Relaxed structures: NaGaSi2O6

In NaGaSi2O6, a fraction x of the Si atoms was replaced by Ge. Every composition used one cell of 20 atoms with 4 of these sites, and the atoms and the lattice relaxed.

NaGaGe2O6 (C2/c), relaxed in PBEsol (VASP):
{"group": "C2/c", "cell": {"a": 9.981, "b": 8.818, "c": 5.482, "beta": 107.59}, "sites": [["Ga", "4e", 0, 0.0937, 0.75], ["Ge", "8f", 0.2127, 0.4037, 0.7779], ["Na", "4e", 0, 0.304, 0.25], ["O", "8f", 0.1022, 0.0819, 0.127], ["O", "8f", 0.1367, 0.4895, 0.9943], ["O", "8f", 0.1446, 0.2234, 0.6976]]}
